Relaxed structures: MnPt2Ag

One point defect at a time was put into MnPt2Ag: Ag-on-Mn antisite; Pt-on-Ag antisite. The perfect cell has 32 atoms. Its lattice was held, and the atoms relaxed.

MnPt2Ag (P4/mmm), spin-polarized, relaxed in r2SCAN:
{"group": "P4/mmm", "cell": {"a": 2.823, "c": 7.761}, "sites": [["Ag", "1b", 0, 0, 0.5], ["Mn", "1a", 0, 0, 0], ["Pt", "2h", 0.5, 0.5, 0.2314]]}

MnPt2Ag (P4/mmm), spin-polarized, relaxed in PBEsol:
{"group": "P4/mmm", "cell": {"a": 2.78, "c": 7.646}, "sites": [["Ag", "1b", 0, 0, 0.5], ["Mn", "1a", 0, 0, 0], ["Pt", "2h", 0.5, 0.5, 0.2285]]}

A neutral Ag-on-Mn antisite in MnPt2Ag (P4/mmm), 32-atom cell, spin-polarized, relaxed in r2SCAN:
{"group": "C2/m", "cell": {"a": 11.292, "b": 11.292, "c": 8.258, "beta": 109.99}, "sites": [["Ag", "2a", 0, 0, 0], ["Ag", "4i", 0.124, 0.5, 0.4986], ["Ag", "4i", 0.1254, 0, 0.4989], ["Ag", "8j", 0.1248, 0.2507, 0.4994], ["Mn", "2b", 0, 0.5, 0], ["Mn", "4e", 0.25, 0.25, 0], ["Mn", "4g", 0, 0.2486, 0], ["Mn", "4i", 0.2486, 0, 0.9998], ["Pt", "8j", 0.0671, 0.3754, 0.7698], ["Pt", "8j", 0.068, 0.1273, 0.7627], ["Pt", "8j", 0.1822, 0.3753, 0.2305], ["Pt", "8j", 0.1867, 0.1272, 0.2368]]}

A neutral Ag-on-Mn antisite in MnPt2Ag (P4/mmm), 32-atom cell, spin-polarized, relaxed in PBEsol:
{"group": "C2/m", "cell": {"a": 11.119, "b": 11.119, "c": 8.135, "beta": 109.98}, "sites": [["Ag", "2a", 0, 0, 0], ["Ag", "4i", 0.1241, 0.5, 0.4986], ["Ag", "4i", 0.1251, 0, 0.4981], ["Ag", "8j", 0.1248, 0.2506, 0.4992], ["Mn", "2b", 0, 0.5, 0], ["Mn", "4e", 0.25, 0.25, 0], ["Mn", "4g", 0, 0.251, 0], ["Mn", "4i", 0.2491, 0.5, 0.0002], ["Pt", "8j", 0.0676, 0.3756, 0.772], ["Pt", "8j", 0.0688, 0.1276, 0.765], ["Pt", "8j", 0.1817, 0.3754, 0.2285], ["Pt", "8j", 0.1863, 0.1274, 0.2345]]}

A neutral Pt-on-Ag antisite in MnPt2Ag (P4/mmm), 32-atom cell, spin-polarized, relaxed in r2SCAN:
{"group": "C2/m", "cell": {"a": 11.292, "b": 11.292, "c": 8.258, "beta": 109.99}, "sites": [["Ag", "2a", 0, 0, 0], ["Ag", "4e", 0.25, 0.25, 0], ["Ag", "4g", 0, 0.2494, 0], ["Ag", "4i", 0.2495, 0, 0.0002], ["Mn", "4i", 0.1249, 0.5, 0.5025], ["Mn", "4i", 0.126, 0, 0.5011], ["Mn", "8j", 0.1249, 0.2507, 0.4999], ["Pt", "2b", 0, 0.5, 0], ["Pt", "8j", 0.0572, 0.3759, 0.7348], ["Pt", "8j", 0.0579, 0.1254, 0.7298], ["Pt", "8j", 0.1902, 0.3762, 0.2653], ["Pt", "8j", 0.1926, 0.1256, 0.27]]}

A neutral Pt-on-Ag antisite in MnPt2Ag (P4/mmm), 32-atom cell, spin-polarized, relaxed in PBEsol:
{"group": "C2/m", "cell": {"a": 11.119, "b": 11.119, "c": 8.135, "beta": 109.98}, "sites": [["Ag", "2c", 0, 0, 0.5], ["Ag", "4f", 0.25, 0.25, 0.5], ["Ag", "4h", 0, 0.2494, 0.5], ["Ag", "4i", 0.2494, 0, 0.5001], ["Mn", "4i", 0.1249, 0.5, 0.0023], ["Mn", "4i", 0.1259, 0, 0.0008], ["Mn", "8j", 0.125, 0.2507, 0.0001], ["Pt", "2d", 0, 0.5, 0.5], ["Pt", "8j", 0.0567, 0.3757, 0.2317], ["Pt", "8j", 0.0571, 0.1252, 0.2272], ["Pt", "8j", 0.1912, 0.376, 0.7686], ["Pt", "8j", 0.1931, 0.1255, 0.7724]]}
